Relaxed structures: Hf5ZrZn2O2

Hydrostatic pressure was applied to Hf5ZrZn2O2. The atoms and the lattice relaxed at each pressure.

Hf5ZrZn2O2 (Amm2), at 4 GPa, relaxed in r2SCAN:
{"group": "Amm2", "cell": {"a": 8.696, "b": 3.34, "c": 10.953}, "sites": [["Hf", "2b", 0.5, 0, 0.0521], ["Hf", "4c", 0.2054, 0, 0.6332], ["Hf", "4c", 0.296, 0, 0.3672], ["O", "4c", 0.2527, 0, 0.0003], ["Zn", "2a", 0, 0, 0.2483], ["Zn", "2b", 0.5, 0, 0.7497], ["Zr", "2a", 0, 0, 0.9485]]}

Hf5ZrZn2O2 (Amm2), at 4 GPa, relaxed in PBEsol:
{"group": "Amm2", "cell": {"a": 8.647, "b": 3.319, "c": 10.864}, "sites": [["Hf", "2b", 0.5, 0, 0.0503], ["Hf", "4c", 0.2051, 0, 0.6329], ["Hf", "4c", 0.2963, 0, 0.3675], ["O", "4c", 0.2521, 0, 0.0004], ["Zn", "2a", 0, 0, 0.2491], ["Zn", "2b", 0.5, 0, 0.7489], ["Zr", "2a", 0, 0, 0.9501]]}

Hf5ZrZn2O2 (Amm2), at 4 GPa, relaxed in HSE06:
{"group": "Amm2", "cell": {"a": 8.756, "b": 3.332, "c": 10.997}, "sites": [["Hf", "2b", 0.5, 0, 0.0497], ["Hf", "4c", 0.2074, 0, 0.632], ["Hf", "4c", 0.2931, 0, 0.3682], ["O", "4c", 0.252, 0, 0.0002], ["Zn", "2a", 0, 0, 0.2487], ["Zn", "2b", 0.5, 0, 0.7501], ["Zr", "2a", 0, 0, 0.9508]]}

Hf5ZrZn2O2 (Amm2), at 8 GPa, relaxed in r2SCAN:
{"group": "Amm2", "cell": {"a": 8.631, "b": 3.319, "c": 10.865}, "sites": [["Hf", "2b", 0.5, 0, 0.0525], ["Hf", "4c", 0.2049, 0, 0.6334], ["Hf", "4c", 0.2965, 0, 0.3669], ["O", "4c", 0.2526, 0, 0.0004], ["Zn", "2a", 0, 0, 0.2483], ["Zn", "2b", 0.5, 0, 0.7498], ["Zr", "2a", 0, 0, 0.948]]}

Hf5ZrZn2O2 (Amm2), at 8 GPa, relaxed in PBEsol:
{"group": "Amm2", "cell": {"a": 8.583, "b": 3.297, "c": 10.778}, "sites": [["Hf", "2b", 0.5, 0, 0.0507], ["Hf", "4c", 0.2046, 0, 0.6332], ["Hf", "4c", 0.2968, 0, 0.3672], ["O", "4c", 0.252, 0, 0.0004], ["Zn", "2a", 0, 0, 0.2492], ["Zn", "2b", 0.5, 0, 0.7488], ["Zr", "2a", 0, 0, 0.9496]]}

Hf5ZrZn2O2 (Amm2), at 8 GPa, relaxed in HSE06:
{"group": "Amm2", "cell": {"a": 8.681, "b": 3.313, "c": 10.908}, "sites": [["Hf", "2b", 0.5, 0, 0.0504], ["Hf", "4c", 0.2067, 0, 0.6323], ["Hf", "4c", 0.2938, 0, 0.3679], ["O", "4c", 0.2519, 0, 0.0002], ["Zn", "2a", 0, 0, 0.2487], ["Zn", "2b", 0.5, 0, 0.7502], ["Zr", "2a", 0, 0, 0.95]]}

Hf5ZrZn2O2 (Amm2), at 16 GPa, relaxed in r2SCAN:
{"group": "Amm2", "cell": {"a": 8.518, "b": 3.28, "c": 10.712}, "sites": [["Hf", "2b", 0.5, 0, 0.053], ["Hf", "4c", 0.2041, 0, 0.6338], ["Hf", "4c", 0.2972, 0, 0.3665], ["O", "4c", 0.2524, 0, 0.0004], ["Zn", "2a", 0, 0, 0.2483], ["Zn", "2b", 0.5, 0, 0.7498], ["Zr", "2a", 0, 0, 0.9474]]}

Hf5ZrZn2O2 (Amm2), at 16 GPa, relaxed in PBEsol:
{"group": "Amm2", "cell": {"a": 8.474, "b": 3.257, "c": 10.627}, "sites": [["Hf", "2b", 0.5, 0, 0.0512], ["Hf", "4c", 0.2035, 0, 0.6338], ["Hf", "4c", 0.2978, 0, 0.3667], ["O", "4c", 0.2519, 0, 0.0004], ["Zn", "2a", 0, 0, 0.2494], ["Zn", "2b", 0.5, 0, 0.7487], ["Zr", "2a", 0, 0, 0.949]]}

Hf5ZrZn2O2 (Amm2), at 16 GPa, relaxed in HSE06:
{"group": "Amm2", "cell": {"a": 8.561, "b": 3.277, "c": 10.75}, "sites": [["Hf", "2b", 0.5, 0, 0.0513], ["Hf", "4c", 0.2057, 0, 0.6327], ["Hf", "4c", 0.2948, 0, 0.3674], ["O", "4c", 0.2517, 0, 0.0002], ["Zn", "2a", 0, 0, 0.2485], ["Zn", "2b", 0.5, 0, 0.7504], ["Zr", "2a", 0, 0, 0.949]]}
